Relaxed structures: Ru2Al3

Shear strain was applied to Ru2Al3 between [100] and [001]. The strain is the decrease of the right angle between them, in hundredths of a radian. Only the atoms relaxed in the strained cells.

Ru2Al3 (I4/mmm), relaxed in vdW-DF-C09 (SIESTA):
{"group": "I4/mmm", "cell": {"a": 3.094, "c": 14.317}, "sites": [["Al", "2a", 0, 0, 0], ["Al", "4e", 0, 0, 0.1942], ["Ru", "4e", 0, 0, 0.3942]]}

Ru2Al3 (I4/mmm), +1.12% shear strain between [100] and [001], relaxed in r2SCAN (our DFT code):
{"group": "C2/m", "cell": {"a": 14.562, "b": 3.078, "c": 3.078, "beta": 101.56}, "sites": [["Al", "2a", 0, 0, 0], ["Al", "4i", 0.1939, 0, 0.1943], ["Ru", "4i", 0.106, 0.5, 0.6084]]}

Ru2Al3 (I4/mmm), +1.12% shear strain between [100] and [001], relaxed in PBEsol (our DFT code):
{"group": "C2/m", "cell": {"a": 14.534, "b": 3.075, "c": 3.075, "beta": 101.57}, "sites": [["Al", "2a", 0, 0, 0], ["Al", "4i", 0.1937, 0, 0.1941], ["Ru", "4i", 0.1058, 0.5, 0.6082]]}

Ru2Al3 (I4/mmm), +1.12% shear strain between [100] and [001], relaxed in HSE06 (our DFT code):
{"group": "C2/m", "cell": {"a": 14.563, "b": 3.065, "c": 3.065, "beta": 101.51}, "sites": [["Al", "2a", 0, 0, 0], ["Al", "4i", 0.1929, 0, 0.1933], ["Ru", "4i", 0.1061, 0.5, 0.6087]]}

Ru2Al3 (I4/mmm), +1.12% shear strain between [100] and [001], relaxed in vdW-DF-C09 (SIESTA):
{"group": "C2/m", "cell": {"a": 14.614, "b": 3.094, "c": 3.094, "beta": 101.58}, "sites": [["Al", "2a", 0, 0, 0], ["Al", "4i", 0.1942, 0, 0.1947], ["Ru", "4i", 0.1058, 0.5, 0.6083]]}

Ru2Al3 (I4/mmm), +2.25% shear strain between [100] and [001], relaxed in r2SCAN (our DFT code):
{"group": "C2/m", "cell": {"a": 14.529, "b": 3.078, "c": 3.078, "beta": 100.94}, "sites": [["Al", "2a", 0, 0, 0], ["Al", "4i", 0.1939, 0, 0.1948], ["Ru", "4i", 0.106, 0.5, 0.6108]]}

Ru2Al3 (I4/mmm), +2.25% shear strain between [100] and [001], relaxed in PBEsol (our DFT code):
{"group": "C2/m", "cell": {"a": 14.501, "b": 3.075, "c": 3.075, "beta": 100.95}, "sites": [["Al", "2a", 0, 0, 0], ["Al", "4i", 0.1937, 0, 0.1945], ["Ru", "4i", 0.1058, 0.5, 0.6107]]}

Ru2Al3 (I4/mmm), +2.25% shear strain between [100] and [001], relaxed in HSE06 (our DFT code):
{"group": "C2/m", "cell": {"a": 14.53, "b": 3.065, "c": 3.066, "beta": 100.89}, "sites": [["Al", "2a", 0, 0, 0], ["Al", "4i", 0.193, 0, 0.1937], ["Ru", "4i", 0.1061, 0.5, 0.6114]]}

Ru2Al3 (I4/mmm), +2.25% shear strain between [100] and [001], relaxed in vdW-DF-C09 (SIESTA):
{"group": "C2/m", "cell": {"a": 14.58, "b": 3.094, "c": 3.095, "beta": 100.96}, "sites": [["Al", "2a", 0, 0, 0], ["Al", "4i", 0.1942, 0, 0.1951], ["Ru", "4i", 0.1058, 0.5, 0.6109]]}

Ru2Al3 (I4/mmm), +3.38% shear strain between [100] and [001], relaxed in r2SCAN (our DFT code):
{"group": "C2/m", "cell": {"a": 14.496, "b": 3.078, "c": 3.079, "beta": 100.32}, "sites": [["Al", "2a", 0, 0, 0], ["Al", "4i", 0.1939, 0, 0.1952], ["Ru", "4i", 0.1061, 0.5, 0.6134]]}

Ru2Al3 (I4/mmm), +3.38% shear strain between [100] and [001], relaxed in PBEsol (our DFT code):
{"group": "C2/m", "cell": {"a": 14.468, "b": 3.075, "c": 3.075, "beta": 100.33}, "sites": [["Al", "2a", 0, 0, 0], ["Al", "4i", 0.1937, 0, 0.195], ["Ru", "4i", 0.1059, 0.5, 0.6133]]}

Ru2Al3 (I4/mmm), +3.38% shear strain between [100] and [001], relaxed in HSE06 (our DFT code):
{"group": "C2/m", "cell": {"a": 14.497, "b": 3.065, "c": 3.066, "beta": 100.27}, "sites": [["Al", "2a", 0, 0, 0], ["Al", "4i", 0.193, 0, 0.1942], ["Ru", "4i", 0.1061, 0.5, 0.614]]}

Ru2Al3 (I4/mmm), +3.38% shear strain between [100] and [001], relaxed in vdW-DF-C09 (SIESTA):
{"group": "C2/m", "cell": {"a": 14.547, "b": 3.094, "c": 3.095, "beta": 100.34}, "sites": [["Al", "2a", 0, 0, 0], ["Al", "4i", 0.1942, 0, 0.1956], ["Ru", "4i", 0.1059, 0.5, 0.6135]]}
